Computed properties of TiZrWN3 (P-6)

TiZrWN3 was modelled from TiNbWN3 (P-6; itself made from NbN by substitution) by replacing Nb by Zr.

Method
We optimised the atoms and lattice with plane-wave r2SCAN in our DFT code, keeping the symmetry. For comparison we relaxed it with PBEsol (our DFT code).

Computing times, on virtual CPUs of a shared AMD EPYC server
Method | k-points | One run
r2SCAN (our DFT code) | 8×8×13 | 36 s on 1 CPU
PBEsol (our DFT code) | 8×8×13 | 30 s on 1 CPU
r2SCAN+SOC (our DFT code) | 8×8×13 | 75 s on 1 CPU
MS-B86bl (VASP) | 8×8×13 | not given
HSE06 (our DFT code) | 7×7×11 | 37 s on 4 CPUs
PBEsol+DMFT (w2dynamics) | 20×12×12 | not given
One run is the wall time to compute the 6-atom cell from scratch, at fixed geometry with those k-points, plus any analysis of its bands, orbitals and charges, which differs between methods. DMFT's k-points and times are for primitive cells, which can have fewer atoms, and one run covers its bands and all the iterations of its loop.

The plasma energy is the unscreened one, from the bands' slopes on the Fermi surface, which was sampled on a fine grid of its own, and not on the k-mesh. It is not the plasmon's energy, which is shifted by transitions between bands. Among metals that have been measured, Drude fits to optical data mostly come within 10% of such values for simple and noble metals. They are up to about 40% lower for transition metals and their compounds, and lower still for strongly correlated ones. The mean over directions is a root mean square. Spin-orbit coupling can matter with W: in tests on metals with 5d elements, it lowered the plasma energy by 5% typically and 17% at most. The resistivity is only the part that phonons cause in a perfect, ordered crystal, by the Boltzmann equation with harmonic phonons and no thermal expansion. In tests, half of 74 compounds measured 1.1 to 2 times r2SCAN's value, or 1.2 to 2.1 times PBEsol's, in part from their defects. A quarter measured more, carbides often several times as much, and a few about a third less than was computed. Spin-orbit coupling is left out, and can matter with W: in tests with Ta, W, Re, Ir and Pt, leaving it out put the resistivity 4 to 36% low. The mean over directions is the inverse of the mean conductivity, and is near a polycrystal's value.

Structure
The crystal is hexagonal, P-6 (No. 174), with a = 5.107 Å, c = 2.828 Å. Its sites are N 3j (0.3543, 0.0075, 0); Ti 1d (1/3, 2/3, 1/2); Zr 1b (0, 0, 1/2); W 1f (2/3, 1/3, 1/2).

Properties
Method | Formation energy (eV/atom) | Volume per atom (Å³) | Resistivity from phonons at 300 K (mean over directions), in μΩ cm | Drude plasma energy (mean over directions), in eV
r2SCAN | −1.242 | 10.64 | 43.2 | 3.30
PBEsol | −1.271 | 10.45 | 34.7 | 3.36

It has no band gap in r2SCAN, and the states at the Fermi level are mainly W d, Ti d and Zr d. It has none in HSE06 either. Dynamical mean-field theory (PBEsol+DMFT in w2dynamics; U = 4.6 eV and J = 0.57 eV on Ti d; a static U of 6 eV on N p) describes the paramagnet at 600 K. Such results depend on U and J, and some true Mott insulators stay metals. The paramagnet is a Fermi liquid. It has a mass enhancement of 1.0 and no large unscreened d moment.

Stability
At 0 K, r2SCAN finds no imaginary vibration in a supercell of 120 atoms.